Cs4BiSb2As3 (Cm)

Cs4BiSb2As3 was modelled from Cs4Sb3P3 (Cm; itself made from Cs2P3 by substitution) by replacing P by As, then replacing 33.3% of the Sb by Bi in an ordered pattern.

How was it computed?
The geometry is from PBE (VASP, 450 eV cutoff) under symmetry constraints. Single-point runs followed with the hybrid PBE0@PBE (GPAW). Values from the machine-learned potential PET-OMat-S follow a separate relaxation.

Computing times, on virtual CPUs of a shared server
Method | k-points | One run
PBE (VASP) | 4×4×3 | not given
r2SCAN (VASP) | 4×4×3 | not given
PBE0@PBE (GPAW) | 2×2×2 | 96 s on 4 CPUs
PET-OMat-S | n/a | under 1 s on 1 CPU
One run is the wall time to compute the 10-atom cell from scratch, at fixed geometry with those k-points, plus any analysis of its bands, orbitals and charges, which differs between methods.

Spin-orbit coupling is left out of the properties listed below, though the crystal holds Bi. In PBE, the conduction edge lies off the points of symmetry and was only roughly located, which at times puts the electron mass 10% or more off.

Where are the atoms?
The crystal is monoclinic (Cm). Its primitive cell in fractional coordinates:
a, b, c = 7.531, 7.531, 9.709 Å; α, β, γ = 108.8°, 108.8°, 96.74°
As 0.138 0.138 0.8461
As 0.2888 0.2888 0.1287
As 0.8623 0.8623 0.6975
Bi 0.8402 0.8402 0.1746
Sb 0.6898 0.6898 0.8329
Sb 0.1718 0.1718 0.3186
Cs 0.7566 0.2639 0.506
Cs 0.2639 0.7566 0.506
Cs 0.2499 0.7387 0.9948
Cs 0.7387 0.2499 0.9948

What is known of its stability?
At 0 K, PET-OMat-S finds a vibration that is very soft or unstable.

What does the calculation predict?
Property | Method and value
Band gap (eV) | PBE gives 0.32, PBE0@PBE gives 1.39
Formation energy (eV/atom) | PBE gives −0.401, PET-OMat-S gives −0.386
Volume per atom (Å³) | PBE gives 47.81, PET-OMat-S gives 47.66
Harmonic-mean electron mass (m_e) | PBE gives 0.651
Harmonic-mean hole mass (m_e) | PBE gives 0.47

In PBE the gap is indirect; the valence edge is mainly As p, Bi p and Sb p; the conduction edge is mainly Bi p, As p and Sb p.